Tetragonal Cs2AgBiIBr5 from first principles

Cs2AgBiIBr5 was derived from Cs2AgBiBr6 (Fm-3m) by replacing 16.7% of the Br by I in an ordered pattern.

VASP relaxed the cell in PBEsol, with PBE PAW potentials (Br, Ag, I, Cs_sv, Bi_d), a 450 eV cutoff, Gaussian smearing of 0.02 eV. That geometry also served for the hybrid HSE06@PBE (GPAW).

Computing times, on virtual CPUs of a shared server
Method | k-points | One run
PBEsol (VASP) | 4×4×4 | not given
HSE06@PBE (GPAW) | 2×2×2 | 60 s on 4 CPUs
One run is the wall time to compute the 10-atom cell from scratch, at fixed geometry with those k-points, plus any analysis of its bands, orbitals and charges, which differs between methods.

Spin-orbit coupling is left out of the properties listed below, though the crystal holds Bi and I. The formation energy's elemental references include the Br2 molecule and the I2 molecule.

data_Cs2AgBiIBr5
_symmetry_space_group_name_H-M 'I4mm'
_symmetry_Int_Tables_number 107
_cell_length_a 7.939
_cell_length_b 7.939
_cell_length_c 11.501
_cell_angle_alpha 90
_cell_angle_beta 90
_cell_angle_gamma 90
loop_
_atom_site_label
_atom_site_fract_x
_atom_site_fract_y
_atom_site_fract_z
I1 0 0 0.742
Br1 0.2533 0.2533 0.0002
Br2 0 0 0.254
Ag1 0 0 0.4909
Cs1 0 0.5 0.2539
Bi1 0 0 0.0044

Ag has 5 Br at 2.72 to 2.77 and 1 I at 2.89 Å; Bi has 5 Br at 2.84 to 2.87 and 1 I at 3.02 Å.

At 0 K, PBEsol finds a vibration that is very soft or unstable.

Property | PBEsol | HSE06@PBE
Band gap (eV) | 0.95 | 1.83
Formation energy (eV/atom) | −1.220 | n/a
Volume per atom (Å³) | 36.24 | n/a
Harmonic-mean electron mass (m_e) | 0.263 | n/a
Harmonic-mean hole mass (m_e) | 0.33 | n/a
Long-wavelength refractive index | 2.40 | n/a

In PBEsol the gap is indirect; the valence edge is mainly Br p and Ag d; the conduction edge is mainly Bi p and Ag s.